Relaxed structures: VNb2TaO8

Biaxial strain was applied to VNb2TaO8 in the (001) plane. Positive strain is tensile. Indices refer to the conventional cell of the ordered crystal (Cmm2). On the tetragonal axes of the simpler crystal in which V and Ta aren't told apart, (001) is of the type {001}. The atoms and the rest of the lattice relaxed, so that the only stress is the imposed one.

VNb2TaO8 (Cmm2), -0.5% biaxial strain in the (001) plane, spin-polarized, relaxed in r2SCAN (VASP):
{"group": "Cmm2", "cell": {"a": 6.668, "b": 6.729, "c": 6.155}, "sites": [["Nb", "2a", 0, 0, 0.9986], ["Nb", "2b", 0, 0.5, 0.7421], ["O", "4d", 0.2006, 0, 0.7604], ["O", "4d", 0.2019, 0, 0.2394], ["O", "4e", 0, 0.2999, 0.4923], ["O", "4e", 0, 0.301, 0.0084], ["Ta", "2b", 0, 0.5, 0.2596], ["V", "2a", 0, 0, 0.4987]]}

VNb2TaO8 (Cmm2), -0.5% biaxial strain in the (001) plane, spin-polarized, relaxed in PBEsol (VASP):
{"group": "Cmm2", "cell": {"a": 6.695, "b": 6.755, "c": 5.973}, "sites": [["Nb", "2a", 0, 0, 0.0057], ["Nb", "2b", 0, 0.5, 0.2602], ["O", "4d", 0.2019, 0, 0.2471], ["O", "4d", 0.202, 0, 0.7541], ["O", "4e", 0, 0.293, 0.5002], ["O", "4e", 0, 0.2974, 0.9935], ["Ta", "2b", 0, 0.5, 0.7418], ["V", "2a", 0, 0, 0.5025]]}

VNb2TaO8 (Cmm2), -1% biaxial strain in the (001) plane, spin-polarized, relaxed in r2SCAN (VASP):
{"group": "Cmm2", "cell": {"a": 6.634, "b": 6.695, "c": 6.185}, "sites": [["Nb", "2a", 0, 0, 0.9984], ["Nb", "2b", 0, 0.5, 0.7418], ["O", "4d", 0.2001, 0, 0.7603], ["O", "4d", 0.2012, 0, 0.2394], ["O", "4e", 0, 0.2998, 0.492], ["O", "4e", 0, 0.3015, 0.0088], ["Ta", "2b", 0, 0.5, 0.2602], ["V", "2a", 0, 0, 0.4986]]}

VNb2TaO8 (Cmm2), -1% biaxial strain in the (001) plane, spin-polarized, relaxed in PBEsol (VASP):
{"group": "Cmm2", "cell": {"a": 6.661, "b": 6.721, "c": 6.007}, "sites": [["Nb", "2a", 0, 0, 0.9948], ["Nb", "2b", 0, 0.5, 0.7393], ["O", "4d", 0.2013, 0, 0.7533], ["O", "4d", 0.2013, 0, 0.2459], ["O", "4e", 0, 0.2932, 0.499], ["O", "4e", 0, 0.2986, 0.0061], ["Ta", "2b", 0, 0.5, 0.2589], ["V", "2a", 0, 0, 0.4983]]}

VNb2TaO8 (Cmm2), -1.5% biaxial strain in the (001) plane, spin-polarized, relaxed in r2SCAN (VASP) (doubtful: two programs disagree under PBEsol):
{"group": "Cmm2", "cell": {"a": 6.601, "b": 6.661, "c": 6.216}, "sites": [["Nb", "2a", 0, 0, 0.0019], ["Nb", "2b", 0, 0.5, 0.2584], ["O", "4d", 0.1995, 0, 0.2399], ["O", "4d", 0.2005, 0, 0.7607], ["O", "4e", 0, 0.2997, 0.5082], ["O", "4e", 0, 0.3021, 0.9907], ["Ta", "2b", 0, 0.5, 0.7393], ["V", "2a", 0, 0, 0.5016]]}

VNb2TaO8 (Cmm2), -1.5% biaxial strain in the (001) plane, spin-polarized, relaxed in PBEsol (VASP) (doubtful: two programs disagree under PBEsol):
{"group": "Cmm2", "cell": {"a": 6.628, "b": 6.687, "c": 6.042}, "sites": [["Nb", "2a", 0, 0, 0.9949], ["Nb", "2b", 0, 0.5, 0.739], ["O", "4d", 0.2006, 0, 0.2459], ["O", "4d", 0.2007, 0, 0.7536], ["O", "4e", 0, 0.2936, 0.4986], ["O", "4e", 0, 0.2997, 0.0061], ["Ta", "2b", 0, 0.5, 0.2592], ["V", "2a", 0, 0, 0.4986]]}

VNb2TaO8 (Cmm2), -1.5% biaxial strain in the (001) plane, other dimensions held, spin-polarized, relaxed in r2SCAN (VASP):
{"group": "Cmm2", "cell": {"a": 6.601, "b": 6.661, "c": 6.126}, "sites": [["Nb", "2a", 0, 0, 0.0019], ["Nb", "2b", 0, 0.5, 0.259], ["O", "4d", 0.2001, 0, 0.2416], ["O", "4d", 0.2012, 0, 0.7592], ["O", "4e", 0, 0.2972, 0.5071], ["O", "4e", 0, 0.3014, 0.9919], ["Ta", "2b", 0, 0.5, 0.7385], ["V", "2a", 0, 0, 0.5012]]}

VNb2TaO8 (Cmm2), -1.5% biaxial strain in the (001) plane, other dimensions held, spin-polarized, relaxed in PBEsol (VASP):
{"group": "Cmm2", "cell": {"a": 6.628, "b": 6.687, "c": 5.942}, "sites": [["Nb", "2a", 0, 0, 0.9936], ["Nb", "2b", 0, 0.5, 0.7404], ["O", "4d", 0.2015, 0, 0.7501], ["O", "4d", 0.2017, 0, 0.2463], ["O", "4e", 0, 0.291, 0.5008], ["O", "4e", 0, 0.2974, 0.0072], ["Ta", "2b", 0, 0.5, 0.2605], ["V", "2a", 0, 0, 0.4967]]}
